Relaxed structures: TiSi5N8

In TiSi5N8, every Ti atom was replaced by Zr or Hf. Each began in the structure of TiSi5N8, and the atoms and the lattice relaxed within its symmetry.

TiSi5N8 (Pm), relaxed in PBEsol (VASP):
{"group": "Pm", "cell": {"a": 7.703, "b": 2.949, "c": 7.738, "beta": 118.88}, "sites": [["N", "1a", 0.3174, 0, 0.0092], ["N", "1a", 0.3345, 0, 0.6687], ["N", "1a", 0.7027, 0, 0.6743], ["N", "1a", 0.9705, 0, 0.2933], ["N", "1b", 0.028, 0.5, 0.6952], ["N", "1b", 0.2981, 0.5, 0.3446], ["N", "1b", 0.6655, 0.5, 0.9717], ["N", "1b", 0.6853, 0.5, 0.3455], ["Si", "1a", 0.1673, 0, 0.7581], ["Si", "1a", 0.2302, 0, 0.4127], ["Si", "1a", 0.5911, 0, 0.8266], ["Si", "1b", 0.7713, 0.5, 0.5975], ["Si", "1b", 0.8297, 0.5, 0.2301], ["Ti", "1b", 0.4084, 0.5, 0.1724]]}

ZrSi5N8 (Pm), held on the lattice of TiSi5N8, relaxed in PBEsol (VASP):
{"group": "Pm", "cell": {"a": 7.703, "b": 2.95, "c": 7.737, "beta": 118.88}, "sites": [["N", "1a", 0.2976, 0, 0.9887], ["N", "1a", 0.3367, 0, 0.67], ["N", "1a", 0.7074, 0, 0.682], ["N", "1a", 0.9731, 0, 0.2907], ["N", "1b", 0.0259, 0.5, 0.685], ["N", "1b", 0.2977, 0.5, 0.3554], ["N", "1b", 0.6608, 0.5, 0.977], ["N", "1b", 0.7005, 0.5, 0.3555], ["Si", "1a", 0.1597, 0, 0.7434], ["Si", "1a", 0.2308, 0, 0.4167], ["Si", "1a", 0.5903, 0, 0.8299], ["Si", "1b", 0.7743, 0.5, 0.6024], ["Si", "1b", 0.836, 0.5, 0.2345], ["Zr", "1b", 0.4093, 0.5, 0.1686]]}
